Relaxed structures: Cd3SSe2

In Cd3SSe2, one Cd atom in 18 (site 6 of 6) was replaced by Li, Al or Sb. All runs used one cell of 36 atoms, in which the atoms and the lattice relaxed.

Li substituting for Cd (site 6 of 6) in Cd3SSe2 (P3m1), 1 in 18, relaxed in PBEsol (Quantum ESPRESSO):
{"group": "P31m", "cell": {"a": 7.297, "c": 20.849}, "sites": [["Cd", "1a", 0, 0, 0.3411], ["Cd", "1a", 0, 0, 0.6579], ["Cd", "2b", "1/3", "2/3", 0.0053], ["Cd", "2b", "1/3", "2/3", 0.3406], ["Cd", "2b", "1/3", "2/3", 0.6575], ["Cd", "3c", 0, 0.6667, 0.4994], ["Cd", "3c", 0, 0.6671, 0.1662], ["Cd", "3c", 0, 0.6703, 0.8307], ["Li", "1a", 0, 0, 0.9971], ["S", "1a", 0, 0, 0.5368], ["S", "2b", "1/3", "2/3", 0.5366], ["S", "3c", 0, 0.6664, 0.3781], ["Se", "1a", 0, 0, 0.215], ["Se", "1a", 0, 0, 0.8768], ["Se", "2b", "1/3", "2/3", 0.2141], ["Se", "2b", "1/3", "2/3", 0.8758], ["Se", "3c", 0, 0.6663, 0.7038], ["Se", "3c", 0, 0.6829, 0.0419]]}

Al substituting for Cd (site 6 of 6) in Cd3SSe2 (P3m1), 1 in 18, relaxed in PBEsol (Quantum ESPRESSO):
{"group": "P31m", "cell": {"a": 7.353, "c": 20.761}, "sites": [["Al", "1a", 0, 0, 0.0002], ["Cd", "1a", 0, 0, 0.347], ["Cd", "1a", 0, 0, 0.6548], ["Cd", "2b", "1/3", "2/3", 0.3409], ["Cd", "2b", "1/3", "2/3", 0.659], ["Cd", "2b", "1/3", "2/3", 0.9992], ["Cd", "3c", 0, 0.6638, 0.4998], ["Cd", "3c", 0, 0.6685, 0.8295], ["Cd", "3c", 0, 0.6729, 0.1713], ["S", "1a", 0, 0, 0.5337], ["S", "2b", "1/3", "2/3", 0.5371], ["S", "3c", 0, 0.664, 0.3771], ["Se", "1a", 0, 0, 0.2182], ["Se", "1a", 0, 0, 0.8831], ["Se", "2b", "1/3", "2/3", 0.2115], ["Se", "2b", "1/3", "2/3", 0.8732], ["Se", "3c", 0, 0.6702, 0.7035], ["Se", "3c", 0, 0.6904, 0.0409]]}

Sb substituting for Cd (site 6 of 6) in Cd3SSe2 (P3m1), 1 in 18, spin-polarized, relaxed in PBEsol (Quantum ESPRESSO):
{"group": "P31m", "cell": {"a": 7.359, "c": 21.068}, "sites": [["Cd", "1a", 0, 0, 0.3435], ["Cd", "1a", 0, 0, 0.6596], ["Cd", "2b", "1/3", "2/3", 0.0016], ["Cd", "2b", "1/3", "2/3", 0.3459], ["Cd", "2b", "1/3", "2/3", 0.6532], ["Cd", "3c", 0, 0.6515, 0.8244], ["Cd", "3c", 0, 0.6646, 0.1759], ["Cd", "3c", 0, 0.67, 0.5002], ["S", "1a", 0, 0, 0.5386], ["S", "2b", "1/3", "2/3", 0.5338], ["S", "3c", 0, 0.668, 0.3797], ["Sb", "1a", 0, 0, 0.9861], ["Se", "1a", 0, 0, 0.2175], ["Se", "1a", 0, 0, 0.8534], ["Se", "2b", "1/3", "2/3", 0.2196], ["Se", "2b", "1/3", "2/3", 0.8755], ["Se", "3c", 0, 0.6615, 0.6996], ["Se", "3c", 0, 0.6631, 0.0492]]}
